Hexagonal LaCaNi4In2 from first principles

This crystal was built from LaYNi4In2 (P-6m2) by replacing Y by Ca.

How was it computed?
r2SCAN: meta-GGA DFT (our DFT code), gave the structure
HSE06: hybrid DFT (our DFT code), relaxed for itself
PBEsol: plane-wave DFT (our DFT code), relaxed for itself

Computing times, on virtual CPUs of a shared AMD EPYC server
Method | k-points | One run
r2SCAN (our DFT code) | 10×10×5 | 78 s on 1 CPU
PBEsol (our DFT code) | 10×10×5 | 52 s on 1 CPU
r2SCAN+rVV10+SOC (our DFT code) | 10×10×5 | 1.8 min on 2 CPUs
HSE06 (our DFT code) | 8×8×4 | 56 s on 6 CPUs
One run is the wall time to compute the 8-atom cell from scratch, at fixed geometry with those k-points, plus any analysis of its bands, orbitals and charges, which differs between methods.

The properties listed below are for a state with no moment on Ni. The resistivity is only the part that phonons cause in a perfect, ordered crystal, by the Boltzmann equation with harmonic phonons and no thermal expansion. In tests, half of 74 compounds measured 1.1 to 2 times r2SCAN's value, or 1.2 to 2.1 times PBEsol's, in part from their defects. A quarter measured more, carbides often several times as much, and a few about a third less than was computed. The mean over directions is the inverse of the mean conductivity, and is near a polycrystal's value. HSE06 tends to make a metal's bands too wide and its moments too large, so a GGA is often nearer to measurement.

Where are the atoms?
The crystal is hexagonal, P-6m2 (No. 187), with a = 4.403 Å, c = 9.481 Å. Its sites are Ni 2i (2/3, 1/3, 0.283), 2g (0, 0, 0.206); Ca 1b (0, 0, 1/2); In 2h (1/3, 2/3, 0.260); La 1e (2/3, 1/3, 0).

What does the calculation predict?
Property | Method and value
Formation energy (eV/atom) | r2SCAN gives −0.288, HSE06 gives −0.310, PBEsol gives −0.279
Volume per atom (Å³) | r2SCAN gives 19.90, HSE06 gives 19.78, PBEsol gives 19.22
Resistivity from phonons at 300 K (mean over directions), in μΩ cm | r2SCAN gives 21.7, PBEsol gives 20.6
Bulk modulus (GPa) | HSE06 gives 62, PBEsol gives 63

It has no band gap in r2SCAN. It has none in HSE06 either. GAM in the program VASP disagrees on the formation energy, giving −0.118 eV/atom.

What is known of its stability?
At 0 K, r2SCAN finds no imaginary vibration in a supercell of 256 atoms.